Relaxed structures: Sr2IrNiO6

Hydrostatic pressure was applied to Sr2IrNiO6. The atoms and the lattice relaxed at each pressure.

Sr2IrNiO6 (I4/m), at 4 GPa, spin-polarized, relaxed in PBE (Quantum ESPRESSO):
{"group": "I4/m", "cell": {"a": 5.499, "c": 7.979}, "sites": [["Ir", "2b", 0, 0, 0.5], ["Ni", "2a", 0, 0, 0], ["O", "4e", 0, 0, 0.2545], ["O", "8h", 0.2017, 0.2912, 0.5], ["Sr", "4d", 0, 0.5, 0.25]]}

Sr2IrNiO6 (I4/m), at 8 GPa, spin-polarized, relaxed in PBE (Quantum ESPRESSO):
{"group": "I4/m", "cell": {"a": 5.451, "c": 7.925}, "sites": [["Ir", "2b", 0, 0, 0.5], ["Ni", "2a", 0, 0, 0], ["O", "4e", 0, 0, 0.2537], ["O", "8h", 0.2019, 0.2928, 0.5], ["Sr", "4d", 0, 0.5, 0.25]]}

Sr2IrNiO6 (I4/m), at 12 GPa, spin-polarized, relaxed in PBE (Quantum ESPRESSO):
{"group": "I4/m", "cell": {"a": 5.407, "c": 7.882}, "sites": [["Ir", "2b", 0, 0, 0.5], ["Ni", "2a", 0, 0, 0], ["O", "4e", 0, 0, 0.2532], ["O", "8h", 0.2018, 0.2946, 0.5], ["Sr", "4d", 0, 0.5, 0.25]]}

Sr2IrNiO6 (I4/m), at 16 GPa, spin-polarized, relaxed in PBE (Quantum ESPRESSO) (doubtful):
{"group": "I4/m", "cell": {"a": 5.361, "c": 7.85}, "sites": [["Ir", "2b", 0, 0, 0.5], ["Ni", "2a", 0, 0, 0], ["O", "4e", 0, 0, 0.2528], ["O", "8h", 0.2014, 0.2973, 0.5], ["Sr", "4d", 0, 0.5, 0.25]]}
